Relaxed structures: YScAlN3

The Sc and Al atoms of YScAlN3 were arranged in different patterns on the sites that they share. All patterns used one cell of 12 atoms with 4 of these sites, and the atoms and the lattice relaxed.

YScAlN3 (C2/c), unstable to distortion according to a learned potential, relaxed in PBEsol (VASP):
{"group": "C2/c", "cell": {"a": 5.535, "b": 9.563, "c": 5.545, "beta": 110.22}, "sites": [["Al", "4e", 0, 0.4284, 0.75], ["N", "4c", 0.25, 0.25, 0], ["N", "8f", 0.2368, 0.4312, 0.4975], ["Sc", "4e", 0, 0.0856, 0.75], ["Y", "4e", 0, 0.247, 0.25]]}

YScAlN3 (C2/m), relaxed in PBEsol (VASP):
{"group": "C2/m", "cell": {"a": 5.574, "b": 9.494, "c": 5.554, "beta": 111.22}, "sites": [["Al", "4g", 0, 0.3307, 0], ["N", "4i", 0.2322, 0.5, 0.2338], ["N", "8j", 0.2452, 0.182, 0.2425], ["Sc", "4h", 0, 0.1677, 0.5], ["Y", "2a", 0, 0, 0], ["Y", "2d", 0, 0.5, 0.5]]}
